Rb2SrCdCl6 (Fm-3m)

This crystal was built from Cs2SrCdCl6 (Fm-3m) by replacing Cs by Rb.

We optimised the atoms and lattice with plane-wave r2SCAN in our DFT code, keeping the symmetry. We then ran the hybrid HSE06 (Quantum ESPRESSO) on the result. For comparison we relaxed it with PBEsol (our DFT code) and the machine-learned potential MACE-MPA-0.

Computing times, on virtual CPUs of a shared AMD EPYC server
Method | k-points | One run
r2SCAN (our DFT code) | 4×4×4 | 29 s on 1 CPU
PBEsol (our DFT code) | 4×4×4 | 23 s on 1 CPU
r2SCAN+D3(BJ) (our DFT code) | 4×4×4 | 12 s on 1 CPU
LC-ωPBE (VASP) | 2×2×2 | not given
HSE06 (Quantum ESPRESSO) | 2×2×2 | not given
HSE06+BSE (VASP) | 4×4×4 | not given
MACE-MPA-0 | n/a | under 1 s on 1 CPU
One run is the wall time to compute the 10-atom cell from scratch, at fixed geometry with those k-points, plus any analysis of its bands, orbitals and charges, which differs between methods. The time of a method with +BSE in its name includes its semilocal bands and screening, but not the run whose gap it borrows.

A machine-learned potential finds that this structure, once disturbed, distorts and gains at least 20 meV per atom.

Property | r2SCAN | HSE06 | PBEsol | MACE-MPA-0
Band gap (eV) | 4.94 | 5.62 | 4.18 | n/a
Formation energy (eV/atom) | −2.155 | n/a | −1.897 | −1.963
Volume per atom (Å³) | 31.87 | n/a | 31.01 | 32.91
Harmonic-mean electron mass (m_e) | 0.412 | n/a | 0.379 | n/a
Mean electronic permittivity | 2.61 | n/a | 2.83 | n/a
Highest TO phonon at Γ (cm⁻¹) | 292 | n/a | 289 | 272

In r2SCAN the valence edge is mainly Cl p. LC-ωPBE typically makes a semiconductor's gap 4.5 eV too wide. The hybrid LC-ωPBE in the program VASP disagrees on the band gap, giving 11.06 eV. AK13 in the program VASP disagrees on the harmonic-mean electron mass, giving 0.746 m_e. Excitons were added by the Bethe-Salpeter equation (HSE06+BSE, in VASP), on PBEsol bands moved rigidly to the gap of HSE06. In tests, such excitons' binding energies lay up to 35% above those of published calculations. The ions are held still. In a polar crystal their screening weakens the real binding, at times severalfold if it is well under 1 eV. The equation's k-mesh and limited bands can put its refractive index 5% off, or 10% near the absorption edge. HSE06's gap is often 1 to 3 eV too narrow in a wide-gap crystal, and about 1 eV in a thin film, which puts the excitons too low by as much, and an index up to 15% too high. In HSE06+BSE, the lowest direct exciton's binding energy is 0.93 eV and the mean refractive index at 589 nm is 1.79. The binding energy counts from the smallest direct gap, and that exciton is dark or weak.

At 0 K, r2SCAN finds it unstable, with imaginary vibration at the zone centre (down to 56i cm⁻¹).

Cubic, Fm-3m (No. 225), with a = 10.842 Å
Cl 24e (0, 0, 0.2596)
Sr 4a (0, 0, 0)
Cd 4b (0, 0, 1/2)
Rb 8c (1/4, 1/4, 1/4)

Sr has 6 Cl at 2.81 Å; Cd has 6 Cl at 2.61 Å.